Relaxed structures: AlSb

Superlattices of AlSb and AlAs were built with (110) interfaces. Each has n planes of Sb and then n of As, and n was varied. Each stands free: its atoms and lattice relaxed, so the two kinds of layer share one in-plane lattice. The two pure crystals are given unstrained, in the same structure.

Al2SbAs (P-4m2), 1 + 1 superlattice, relaxed in PBE+D3(BJ) (GPAW):
{"group": "P-4m2", "cell": {"a": 4.178, "c": 5.911}, "sites": [["Al", "2g", 0, 0.5, 0.2688], ["As", "1d", 0, 0, 0.5], ["Sb", "1b", 0.5, 0.5, 0]]}

Al2SbAs (P-4m2), 1 + 1 superlattice, relaxed in MS2 (GPAW):
{"group": "P-4m2", "cell": {"a": 4.187, "c": 5.931}, "sites": [["Al", "2g", 0, 0.5, 0.2686], ["As", "1d", 0, 0, 0.5], ["Sb", "1b", 0.5, 0.5, 0]]}

Al2SbAs (P-4m2), 1 + 1 superlattice, relaxed in PBEsol (CP2K):
{"group": "P-4m2", "cell": {"a": 4.227, "c": 5.973}, "sites": [["Al", "2g", 0, 0.5, 0.2688], ["As", "1d", 0, 0, 0.5], ["Sb", "1b", 0.5, 0.5, 0]]}

Al2SbAs (Pmn21), 2 + 2 superlattice, relaxed in PBE (VASP):
{"group": "Pmn2_1", "cell": {"a": 4.232, "b": 8.479, "c": 5.956}, "sites": [["Al", "2a", 0, 0.3592, 0.9817], ["Al", "2a", 0, 0.8883, 0.0171], ["As", "2a", 0, 0.1151, 0.7497], ["Sb", "2a", 0, 0.6319, 0.7515]]}

Al2SbAs (Pmm2), 3 + 3 superlattice, relaxed in PBE (VASP):
{"group": "Pmm2", "cell": {"a": 4.232, "b": 12.746, "c": 5.948}, "sites": [["Al", "1a", 0, 0, 0.016], ["Al", "1d", 0.5, 0.5, 0.4855], ["Al", "2g", 0, 0.3478, 0.9838], ["Al", "2h", 0.5, 0.182, 0.5181], ["As", "1b", 0, 0.5, 0.2477], ["As", "2h", 0.5, 0.3459, 0.749], ["Sb", "1c", 0.5, 0, 0.7493], ["Sb", "2g", 0, 0.1785, 0.2499]]}

AlAs (F-43m), relaxed in PBEsol (CP2K):
{"group": "F-43m", "cell": {"a": 5.725}, "sites": [["Al", "4a", 0, 0, 0], ["As", "4d", 0.25, 0.25, 0.75]]}
